Relaxed structures: In2GaAl3Sb6

One point defect at a time was put into In2GaAl3Sb6: Al vacancy (site 2 of 2); In vacancy. The perfect cell has 48 atoms. Its lattice was held, and the atoms relaxed.

In2GaAl3Sb6 (Pmm2), relaxed in r2SCAN+rVV10:
{"group": "Pmm2", "cell": {"a": 4.432, "b": 13.3, "c": 6.265}, "sites": [["Al", "1d", 0.5, 0.5, 0.4991], ["Al", "2g", 0, 0.3379, 0.9995], ["Ga", "1a", 0, 0, 0.0011], ["In", "2h", 0.5, 0.1697, 0.5], ["Sb", "1b", 0, 0.5, 0.742], ["Sb", "1c", 0.5, 0, 0.2359], ["Sb", "2g", 0, 0.1679, 0.7715], ["Sb", "2h", 0.5, 0.3418, 0.2399]]}

A neutral Al vacancy (site 2 of 2) in In2GaAl3Sb6 (Pmm2), 48-atom cell, relaxed in r2SCAN:
{"group": "Amm2", "cell": {"a": 13.35, "b": 17.795, "c": 12.587}, "sites": [["Al", "2b", 0.5, 0, 0.3762], ["Al", "4e", 0.5, 0.2455, 0.8715], ["Al", "8f", 0.3416, 0.1226, 0.123], ["Al", "8f", 0.3443, 0.1257, 0.6285], ["Ga", "4d", 0, 0.1242, 0.1225], ["Ga", "4d", 0, 0.1246, 0.627], ["In", "4c", 0.1712, 0, 0.3757], ["In", "4c", 0.182, 0, 0.8779], ["In", "8f", 0.172, 0.2496, 0.3748], ["Sb", "2a", 0, 0, 0.0023], ["Sb", "2a", 0, 0, 0.5069], ["Sb", "4c", 0.3424, 0, 0.5069], ["Sb", "4c", 0.3665, 0, 0.9982], ["Sb", "4d", 0, 0.2487, 0.5057], ["Sb", "4e", 0.5, 0.1158, 0.7633], ["Sb", "4e", 0.5, 0.126, 0.2558], ["Sb", "8f", 0.1689, 0.1241, 0.2369], ["Sb", "8f", 0.1707, 0.1245, 0.7392], ["Sb", "8f", 0.3439, 0.2496, 0.0052]]}

A neutral Al vacancy (site 2 of 2) in In2GaAl3Sb6 (Pmm2), 48-atom cell, relaxed in PBEsol:
{"group": "Amm2", "cell": {"a": 13.303, "b": 17.731, "c": 12.51}, "sites": [["Al", "2b", 0.5, 0, 0.376], ["Al", "4e", 0.5, 0.2446, 0.8703], ["Al", "8f", 0.3421, 0.1214, 0.121], ["Al", "8f", 0.3459, 0.1254, 0.6303], ["Ga", "4d", 0, 0.1244, 0.1224], ["Ga", "4d", 0, 0.1249, 0.6273], ["In", "4c", 0.1713, 0, 0.3757], ["In", "4c", 0.1821, 0, 0.8784], ["In", "8f", 0.173, 0.2492, 0.3751], ["Sb", "2a", 0, 0, 0.0022], ["Sb", "2a", 0, 0, 0.5072], ["Sb", "4c", 0.3424, 0, 0.5075], ["Sb", "4c", 0.3708, 0, 0.9924], ["Sb", "4d", 0, 0.2485, 0.505], ["Sb", "4e", 0.5, 0.1111, 0.7691], ["Sb", "4e", 0.5, 0.1261, 0.2552], ["Sb", "8f", 0.1695, 0.1239, 0.2362], ["Sb", "8f", 0.1711, 0.1245, 0.7397], ["Sb", "8f", 0.3448, 0.2499, 0.0059]]}

A neutral Al vacancy (site 2 of 2) in In2GaAl3Sb6 (Pmm2), 48-atom cell, relaxed in r2SCAN+rVV10:
{"group": "Amm2", "cell": {"a": 13.3, "b": 17.727, "c": 12.529}, "sites": [["Al", "2b", 0.5, 0, 0.3761], ["Al", "4e", 0.5, 0.2452, 0.8712], ["Al", "8f", 0.3417, 0.1223, 0.1223], ["Al", "8f", 0.3446, 0.1255, 0.6291], ["Ga", "4d", 0, 0.1243, 0.1223], ["Ga", "4d", 0, 0.1247, 0.6273], ["In", "4c", 0.171, 0, 0.3757], ["In", "4c", 0.1822, 0, 0.8782], ["In", "8f", 0.1722, 0.2494, 0.3749], ["Sb", "2a", 0, 0, 0.0021], ["Sb", "2a", 0, 0, 0.5072], ["Sb", "4c", 0.3423, 0, 0.5069], ["Sb", "4c", 0.3682, 0, 0.9963], ["Sb", "4d", 0, 0.2486, 0.5056], ["Sb", "4e", 0.5, 0.1142, 0.7651], ["Sb", "4e", 0.5, 0.1261, 0.2556], ["Sb", "8f", 0.1689, 0.124, 0.2365], ["Sb", "8f", 0.1706, 0.1245, 0.7395], ["Sb", "8f", 0.3441, 0.2497, 0.0054]]}

A neutral In vacancy in In2GaAl3Sb6 (Pmm2), 48-atom cell, spin-polarized, relaxed in r2SCAN:
47
Lattice="-8.8976 0 -6.2933 8.8976 0 -6.2933 0 -13.3498 0" pbc="T T T"
Al -0.005 -8.831 -12.572
Ga 0.069 -0.035 -12.518
Sb 2.224 -4.313 -10.965
Sb 2.224 -0.349 -10.924
In 2.224 -11.205 -9.512
Al -2.242 -6.643 -9.464
Al 2.224 -6.563 -9.456
In -2.243 -11.122 -9.443
In -2.048 -2.265 -9.393
Sb -4.455 -6.664 -7.902
Sb -0.008 -6.637 -7.923
Sb 4.457 -6.637 -7.923
Sb 0.392 -2.227 -7.89
Sb 4.057 -2.227 -7.89
Sb -4.461 -11.123 -7.692
Sb 0.011 -11.138 -7.741
Sb 4.437 -11.138 -7.741
Sb -4.381 -2.238 -7.743
Al -4.443 -8.831 -6.279
Al -0.003 -8.833 -6.329
Al 4.452 -8.833 -6.329
Al -8.85 -4.487 -6.261
Al -4.497 -4.487 -6.261
Al 0.028 -4.425 -6.339
Al 4.421 -4.425 -6.339
Ga 0.036 -0.082 -6.333
Ga 4.413 -0.082 -6.333
Ga -4.518 -0.035 -6.225
Sb 2.224 -13.331 -4.785
Sb -6.673 -8.765 -4.758
Sb -2.207 -8.793 -4.768
Sb 2.224 -8.78 -4.805
Sb 6.656 -8.793 -4.768
Sb 2.224 -4.564 -4.777
Sb -2.223 -4.518 -4.805
Sb 6.671 -4.518 -4.805
Sb -2.226 -0.042 -4.829
Sb 6.675 -0.042 -4.829
Al -2.207 -6.643 -3.17
In -2.205 -11.122 -3.15
In 2.224 -11.059 -3.13
Al 2.224 -6.678 -3.144
In -2.4 -2.265 -3.1
In 2.224 -2.265 -3.13
Sb 0.006 -6.664 -1.609
Sb -0.068 -2.238 -1.45
Sb 0.012 -11.123 -1.399

A neutral In vacancy in In2GaAl3Sb6 (Pmm2), 48-atom cell, spin-polarized, relaxed in PBEsol:
47
Lattice="-8.8655 0 -6.2551 8.8655 0 -6.2551 0 -13.3026 0" pbc="T T T"
Al -0.003 -8.802 -12.499
Al 0.084 -4.466 -12.44
Ga 0.097 -0.051 -12.399
Sb 2.216 -4.196 -10.795
Sb 2.216 -0.427 -10.753
In 2.216 -11.179 -9.474
In -2.241 -11.098 -9.389
Al -2.241 -6.601 -9.407
Al 2.216 -6.528 -9.422
In -2.055 -2.262 -9.313
Sb -0.006 -6.604 -7.884
Sb 4.439 -6.604 -7.884
Sb 0.444 -2.212 -7.941
Sb 3.989 -2.212 -7.941
Sb -4.444 -6.626 -7.841
Sb 0.016 -11.101 -7.697
Sb 4.417 -11.101 -7.697
Sb -4.38 -2.231 -7.678
Sb -4.449 -11.108 -7.628
Al -0.008 -8.797 -6.297
Al 4.441 -8.797 -6.297
Al 0.03 -4.374 -6.34
Al 4.403 -4.374 -6.34
Ga 0.031 -0.111 -6.333
Ga 4.401 -0.111 -6.333
Al -4.43 -8.802 -6.244
Al -4.516 -4.466 -6.185
Ga -4.53 -0.051 -6.144
Sb 2.216 -13.292 -4.78
Sb 2.216 -8.751 -4.775
Sb -2.207 -4.483 -4.789
Sb 2.216 -4.537 -4.771
Sb 6.64 -4.483 -4.789
Sb -2.207 -0.06 -4.803
Sb 6.639 -0.06 -4.803
Sb -2.196 -8.765 -4.729
Sb 6.628 -8.765 -4.729
Sb -6.649 -8.744 -4.723
Al -2.192 -6.601 -3.152
In -2.192 -11.098 -3.134
In 2.216 -11.032 -3.118
Al 2.216 -6.643 -3.126
In -2.378 -2.262 -3.058
In 2.216 -2.256 -3.114
Sb 0.011 -6.626 -1.586
Sb 0.017 -11.108 -1.373
Sb -0.052 -2.231 -1.423

A neutral In vacancy in In2GaAl3Sb6 (Pmm2), 48-atom cell, spin-polarized, relaxed in r2SCAN+rVV10:
47
Lattice="-8.8636 0 -6.2646 8.8636 0 -6.2646 0 -13.3 0" pbc="T T T"
Al -0.005 -8.801 -12.513
Al 0.055 -4.461 -12.484
Ga 0.076 -0.045 -12.445
Sb 2.216 -4.253 -10.881
Sb 2.216 -0.387 -10.839
In 2.216 -11.174 -9.473
In -2.242 -11.09 -9.403
Al -2.238 -6.611 -9.421
Al 2.216 -6.528 -9.413
In -2.045 -2.256 -9.338
Sb -4.441 -6.634 -7.857
Sb -0.011 -6.607 -7.888
Sb 4.442 -6.607 -7.888
Sb 0.408 -2.214 -7.895
Sb 4.024 -2.214 -7.895
Sb 0.009 -11.101 -7.707
Sb 4.423 -11.101 -7.707
Sb -4.371 -2.227 -7.706
Sb -4.449 -11.093 -7.646
Al -0.004 -8.8 -6.305
Al 4.436 -8.8 -6.305
Al 0.028 -4.39 -6.326
Al 4.404 -4.39 -6.326
Ga 0.034 -0.096 -6.321
Ga 4.398 -0.096 -6.321
Al -4.427 -8.801 -6.249
Al -4.486 -4.461 -6.22
Ga -4.507 -0.045 -6.181
Sb 2.216 -13.286 -4.776
Sb 2.216 -8.749 -4.782
Sb -2.208 -4.491 -4.785
Sb 2.216 -4.542 -4.765
Sb 6.64 -4.491 -4.785
Sb -2.21 -0.051 -4.81
Sb 6.642 -0.051 -4.81
Sb -2.195 -8.762 -4.741
Sb 6.627 -8.762 -4.741
Sb -6.648 -8.735 -4.727
Al -2.194 -6.611 -3.156
In -2.189 -11.09 -3.139
In 2.216 -11.026 -3.123
Al 2.216 -6.648 -3.13
In -2.387 -2.256 -3.074
In 2.216 -2.254 -3.119
Sb 0.009 -6.634 -1.593
Sb 0.018 -11.093 -1.381
Sb -0.061 -2.227 -1.441
